Relaxed structures: SnSb

In SnSb, one Sb atom in 16 was replaced by Si, Ga or In. All runs used one cell of 32 atoms, in which the atoms and the lattice relaxed.

Si substituting for Sb in SnSb (Fm-3m), 1 in 16, relaxed in PBEsol (VASP):
{"group": "Im-3m", "cell": {"a": 12.121}, "sites": [["Sb", "6b", 0, 0, 0.5], ["Sb", "24h", 0, 0.25, 0.25], ["Si", "2a", 0, 0, 0], ["Sn", "8c", 0.25, 0.25, 0.25], ["Sn", "12d", 0, 0.25, 0.5], ["Sn", "12e", 0, 0, 0.2372]]}

Ga substituting for Sb in SnSb (Fm-3m), 1 in 16, relaxed in PBEsol (VASP):
{"group": "Im-3m", "cell": {"a": 12.139}, "sites": [["Ga", "2a", 0, 0, 0], ["Sb", "6b", 0, 0, 0.5], ["Sb", "24h", 0, 0.2505, 0.2505], ["Sn", "8c", 0.25, 0.25, 0.25], ["Sn", "12d", 0, 0.25, 0.5], ["Sn", "12e", 0, 0, 0.2443]]}

In substituting for Sb in SnSb (Fm-3m), 1 in 16, relaxed in PBEsol (VASP):
{"group": "Im-3m", "cell": {"a": 12.177}, "sites": [["In", "2a", 0, 0, 0], ["Sb", "6b", 0, 0, 0.5], ["Sb", "24h", 0, 0.2506, 0.2506], ["Sn", "8c", 0.25, 0.25, 0.25], ["Sn", "12d", 0, 0.25, 0.5], ["Sn", "12e", 0, 0, 0.2515]]}
